Cubic Sm4MnCd from first principles

The starting structure is that of MgLa4Ru (F-43m), with La replaced by Sm, Ru replaced by Mn, and Mg replaced by Cd.

VASP relaxed the atoms and the lattice in PBE, with PBE PAW potentials (Mn_pv, Cd, Sm_3), a 520 eV cutoff, Gaussian smearing of 0.1 eV and 3×3×3 k-points along the computed cell's own vectors. The spins are collinear and spin–orbit coupling is left out, so no moment has an orbital part. An atom's moment is the part within a sphere round it, so the atoms' moments needn't add up to the cell's. In a test, such moments on V to Ni lay typically 0.2 to 0.4 μB from measured ordered moments. In a test, a search of spin orders like the one below ended with antiparallel spins for three in four known antiferromagnets, and with parallel ones for seven in eight ferromagnets.

Computing times, on virtual CPUs of a shared Intel Xeon server
Method | k-points | Work | Runs | Total CPU time
PBE (VASP) | 3×3×3 | 1 cell of 24 atoms, relaxed | 5 | 2.9 h
A total includes any relaxation, mostly from another method's geometry, and further runs for band edges, spin states, other properties or references, whose cells and meshes can differ.

The 4f electrons of Sm are frozen in the core, as in Sm³⁺, so no computed moment includes theirs. By Hund's rules the free ion has 0.71 μB, from spin and orbit together, and a crystal's field can lower that. The PBE formation energy is against the pure elements, each relaxed by the same method, and has no fitted corrections. In a test on known compounds, such values lay typically 0.05 eV per atom from measured enthalpies, and over 0.18 in one case of ten. It doesn't show whether the crystal is stable against other compounds.

The crystal is cubic, F-43m (No. 216), with a = 13.885 Å. These and the sites are of the conventional cell, and the computed one has 24 atoms.

Element | Site | Position | Spin moment in PBE, without the 4f electrons of Sm (μB)
Mn | 16e | 0.1417, 0.1417, 0.3583 | 2.71
Cd | 16e | 0.0803, 0.0803, 0.9197 | 0.00
Sm | 24g | 0.0592, 1/4, 3/4 | −0.10
Sm | 16e | 0.1465, 0.1465, 0.1465 | −0.22
Sm | 24f | 0, 0, 0.3097 | −0.18

Property | Method and value
Net spin moment of the 24-atom cell, without the 4f electrons of Sm | PBE gives 6.48 μB
Formation energy | PBE gives −0.038 eV/atom
Volume | PBE gives 27.88 Å³ per atom

In PBE the state given has parallel spins, and no gap or one of under 0.1 eV. Its spins started with sizes of 4 μB on Mn. The crystal was first relaxed from a start with parallel spins, and two other patterns of signs were then tried at that geometry. The first state is the one given. The nearest other had antiparallel spins that don't cancel, with a net moment of 3.48 μB for this cell, and lay 77 meV per atom of Mn above it. An order that wasn't tried may lie lower. The relaxation kept the symmetry of the atoms and their starting spins. Any distortions of under 0.02 Å were then averaged out.